Relaxed structures: CuTlO2

The crystal structure of CuTlO2 at 12 GPa was changed from P4/mmm to P4mm or P63/mmc. The composition was held, and the atoms and the lattice relaxed at 12 GPa within each structure's symmetry.

CuTlO2 (P63/mmc), at 12 GPa, relaxed in PBE (Quantum ESPRESSO):
{"group": "P6_3/mmc", "cell": {"a": 3.348, "c": 11.79}, "sites": [["Cu", "2c", "1/3", "2/3", 0.25], ["O", "4f", "1/3", "2/3", 0.0978], ["Tl", "2a", 0, 0, 0]]}
